Ru2Co3Si10 (I4/mmm)

The starting structure is that of CoSi2 (Fm-3m), with 2/5 of the Co replaced by Ru in one ordered arrangement.

LDA: plane-wave DFT (VASP), gave the structure
PET-OMat-S: machine-learned potential, relaxed for itself

Computing times, on virtual CPUs of a shared server
Method | k-points | One run
LDA (VASP) | 9×9×9 | 4.7 min on 2 CPUs
SCAN (VASP) | 9×9×9 | 8.3 min on 8 CPUs
PET-OMat-S | n/a | under 1 s on 1 CPU
One run is the wall time to compute the 15-atom cell from scratch, at fixed geometry with those k-points, plus any analysis of its bands, orbitals and charges, which differs between methods.

A machine-learned potential finds that this structure, once disturbed, distorts and gains at least 42 meV per atom. The density of states is a broadened average over interpolated bands, and can be 20% or more from the value at the Fermi level itself. The properties listed below are for a state with no moment on Co.

data_Ru2Co3Si10
_symmetry_space_group_name_H-M 'I4/mmm'
_symmetry_Int_Tables_number 139
_cell_length_a 3.723
_cell_length_b 3.723
_cell_length_c 28.569
_cell_angle_alpha 90
_cell_angle_beta 90
_cell_angle_gamma 90
loop_
_atom_site_label
_atom_site_fract_x
_atom_site_fract_y
_atom_site_fract_z
Si1 0 0.5 0.0466
Si2 0 0.5 0.1393
Si3 0 0.5 0.25
Co1 0 0 0.4065
Co2 0 0 0
Ru1 0 0 0.1957

Method | Formation energy (eV/atom) | Volume per atom (Å³) | Bulk modulus (GPa) | Density of states within 0.4 eV of E_F (states/eV per atom)
LDA | −0.496 | 13.20 | n/a | 0.40
PET-OMat-S | −0.376 | 13.80 | 165 | n/a

It has no band gap in LDA.

At 0 K, PET-OMat-S finds it unstable, with imaginary vibration in a supercell of 60 atoms (down to 176i cm⁻¹).